Relaxed structures: RhGe

Shear strain was applied to RhGe between [110] and [001]. The strain is the decrease of the right angle between them, in hundredths of a radian. Only the atoms relaxed in the strained cells.

RhGe (Pm-3m), unstable to distortion according to a learned potential, relaxed in PW91 (VASP):
{"group": "Pm-3m", "cell": {"a": 3.084}, "sites": [["Ge", "1a", 0, 0, 0], ["Rh", "1b", 0.5, 0.5, 0.5]]}

RhGe (Pm-3m), unstable to distortion according to a learned potential, relaxed in SCAN (VASP):
{"group": "Pm-3m", "cell": {"a": 3.036}, "sites": [["Ge", "1a", 0, 0, 0], ["Rh", "1b", 0.5, 0.5, 0.5]]}

RhGe (Pm-3m), +2.25% shear strain between [110] and [001], relaxed in PBE (GPAW):
{"group": "C2/m", "cell": {"a": 4.36, "b": 4.36, "c": 3.083, "beta": 91.29}, "sites": [["Ge", "2a", 0, 0, 0], ["Rh", "2d", 0, 0.5, 0.5]]}

RhGe (Pm-3m), +2.25% shear strain between [110] and [001], relaxed in PW91 (VASP):
{"group": "C2/m", "cell": {"a": 4.361, "b": 4.361, "c": 3.084, "beta": 91.29}, "sites": [["Ge", "2a", 0, 0, 0], ["Rh", "2d", 0, 0.5, 0.5]]}

RhGe (Pm-3m), +2.25% shear strain between [110] and [001], relaxed in SCAN (VASP):
{"group": "C2/m", "cell": {"a": 4.294, "b": 4.294, "c": 3.037, "beta": 91.29}, "sites": [["Ge", "2a", 0, 0, 0], ["Rh", "2d", 0, 0.5, 0.5]]}

RhGe (Pm-3m), +4.5% shear strain between [110] and [001], relaxed in PBE (GPAW):
{"group": "C2/m", "cell": {"a": 4.361, "b": 4.36, "c": 3.084, "beta": 92.58}, "sites": [["Ge", "2a", 0, 0, 0], ["Rh", "2d", 0, 0.5, 0.5]]}

RhGe (Pm-3m), +4.5% shear strain between [110] and [001], relaxed in PW91 (VASP):
{"group": "C2/m", "cell": {"a": 4.362, "b": 4.361, "c": 3.085, "beta": 92.58}, "sites": [["Ge", "2a", 0, 0, 0], ["Rh", "2d", 0, 0.5, 0.5]]}

RhGe (Pm-3m), +4.5% shear strain between [110] and [001], relaxed in SCAN (VASP):
{"group": "C2/m", "cell": {"a": 4.295, "b": 4.294, "c": 3.037, "beta": 92.58}, "sites": [["Ge", "2a", 0, 0, 0], ["Rh", "2d", 0, 0.5, 0.5]]}

RhGe (Pm-3m), +6.75% shear strain between [110] and [001], relaxed in PBE (GPAW):
{"group": "C2/m", "cell": {"a": 4.362, "b": 4.36, "c": 3.085, "beta": 93.87}, "sites": [["Ge", "2a", 0, 0, 0], ["Rh", "2d", 0, 0.5, 0.5]]}

RhGe (Pm-3m), +6.75% shear strain between [110] and [001], relaxed in PW91 (VASP):
{"group": "C2/m", "cell": {"a": 4.364, "b": 4.361, "c": 3.085, "beta": 93.87}, "sites": [["Ge", "2a", 0, 0, 0], ["Rh", "2d", 0, 0.5, 0.5]]}

RhGe (Pm-3m), +6.75% shear strain between [110] and [001], relaxed in SCAN (VASP):
{"group": "C2/m", "cell": {"a": 4.297, "b": 4.294, "c": 3.038, "beta": 93.87}, "sites": [["Ge", "2a", 0, 0, 0], ["Rh", "2d", 0, 0.5, 0.5]]}
